Crystal record: Mn2CoRh5Al8 (I4/mmm)

Mn2CoRh5Al8 was derived from MnCo3Al4 (P4/mmm) by replacing 83.3% of the Co by Rh in an ordered pattern.

How was it computed?
We optimised the atoms and lattice with plane-wave PBEsol in VASP, keeping the symmetry. We then ran r2SCAN (VASP) on the result. For comparison we relaxed it with the machine-learned potential MACE-MPA-0.

Computing times, on virtual CPUs of a shared Intel Xeon server
Method | k-points | One run
PBEsol (VASP) | 8×8×8 | 5.3 min on 16 CPUs
r2SCAN (VASP) | 8×8×8 | 16 min on 16 CPUs
MACE-MPA-0 | n/a | under 1 s on 1 CPU
One run is the wall time to compute the 16-atom cell from scratch, at fixed geometry with those k-points, plus any analysis of its bands, orbitals and charges, which differs between methods.

The formation energy's elemental references include antiferromagnetic fcc Mn. The density of states is a broadened average over interpolated bands, and can be 20% or more from the value at the Fermi level itself. Bulk Mn2CoRh5Al8 was computed with parallel spins. At its relaxed geometry under PBEsol, one antiparallel start ends about 200 meV per magnetic atom higher, and no other order was tried.

Where are the atoms?
The crystal is tetragonal, I4/mmm (No. 139), with a = 4.140 Å, c = 23.759 Å. Its sites are Al 8g (0, 1/2, 0.1882), 8g (0, 1/2, 0.0609); Mn 4e (0, 0, 0.2500); Rh 2a (0, 0, 0), 4e (0, 0, 0.1243), 4e (0, 0, 0.3763); Co 2b (0, 0, 1/2).

What does the calculation predict?
Property | PBEsol | MACE-MPA-0 | r2SCAN
Formation energy (eV/atom) | −0.809 | −0.813 | n/a
Spin moment per atom (μB) | 0.21 | n/a | 0.33
Volume per atom (Å³) | 12.73 | 13.17 | n/a
Bulk modulus (GPa) | n/a | 150 | n/a
Density of states within 0.4 eV of E_F (states/eV per atom) | 0.46 | n/a | 0.33

It has no band gap in PBEsol, and the states at the Fermi level are mainly Mn d and Rh d.

What is known of its stability?
At 0 K, MACE-MPA-0 finds no imaginary vibration in a supercell of 64 atoms. Its PBEsol energy of mixing from MnCo3Al4 and MnRh3Al4 in the P4/mmm structure is +10 meV/atom.